Relaxed structures: TiO2

Biaxial strain was applied to TiO2 in the (001) plane. Positive strain is tensile. The atoms and the rest of the lattice relaxed, so that the only stress is the imposed one.

TiO2 (Fd-3m), -1.5% biaxial strain in the (001) plane, relaxed in PBE (VASP):
{"group": "I4_1/amd", "origin": 2, "cell": {"a": 5.853, "c": 8.597}, "sites": [["O", "8c", 0, 0, 0], ["Ti", "4a", 0, 0.25, 0.875]]}

TiO2 (Fd-3m), +1.5% biaxial strain in the (001) plane, relaxed in PBE (VASP):
{"group": "I4_1/amd", "origin": 2, "cell": {"a": 6.032, "c": 8.207}, "sites": [["O", "8c", 0, 0, 0], ["Ti", "4a", 0, 0.25, 0.875]]}

TiO2 (Fd-3m), +3% biaxial strain in the (001) plane, relaxed in PBE (VASP):
{"group": "I4_1/amd", "origin": 2, "cell": {"a": 6.121, "c": 8.006}, "sites": [["O", "8c", 0, 0, 0], ["Ti", "4a", 0, 0.25, 0.875]]}

TiO2 (Fd-3m), +3% biaxial strain in the (001) plane, other dimensions held, relaxed in PBE (VASP):
{"group": "I4_1/amd", "origin": 2, "cell": {"a": 6.121, "c": 8.404}, "sites": [["O", "8c", 0, 0, 0], ["Ti", "4a", 0, 0.25, 0.875]]}
